Crystal record: RuCo2IrSi8 (R3m)

This crystal was built from RuCo2NiSi8 (R3m; itself made from CoSi2 by substitution) by replacing Ni by Ir.

Method
We optimised the atoms and lattice with plane-wave PBE in VASP, keeping the symmetry. For comparison we relaxed it with the machine-learned potential PET-OMat-S.

Computing times, on virtual CPUs of a shared server
Method | k-points | One run
PBE (VASP) | 10×10×10 | 1.9 min on 8 CPUs
PET-OMat-S | n/a | under 1 s on 1 CPU
One run is the wall time to compute the 12-atom cell from scratch, at fixed geometry with those k-points, plus any analysis of its bands, orbitals and charges, which differs between methods.

A machine-learned potential finds that this structure, once disturbed, distorts and gains at least 22 meV per atom. The density of states is a broadened average over interpolated bands, and can be 20% or more from the value at the Fermi level itself. The properties listed below are for a state with no moment on Co.

Structure
The crystal is trigonal (R3m). Its primitive cell in POSCAR format:
RuCo2IrSi8
1.0
0 3.3228 1.9184
0 0 3.8369
13.249 1.1076 -1.9184
Si Co Ir Ru
8 2 1 1
Direct
0.9385 0.123 0.1845
0.3115 0.377 0.0656
0.1962 0.6076 0.4114
0.5667 0.8666 0.2999
0.441 0.118 0.677
0.8096 0.3807 0.5711
0.6828 0.6345 0.9517
0.0539 0.8922 0.8383
0.9969 0.0062 0.0094
0.2533 0.4934 0.2401
0.7464 0.5071 0.7607
0.5032 0.9935 0.4903

Properties
Formation energy (eV/atom): PBE gives −0.415, PET-OMat-S gives −0.406
Volume per atom (Å³): PBE gives 14.08, PET-OMat-S gives 14.18
Bulk modulus (GPa): PET-OMat-S gives 154
Density of states within 0.4 eV of E_F (states/eV per atom): PBE gives 0.38

It has no band gap in PBE.

Stability
At 0 K, PET-OMat-S finds it unstable, with imaginary vibration in a supercell of 48 atoms (down to 111i cm⁻¹).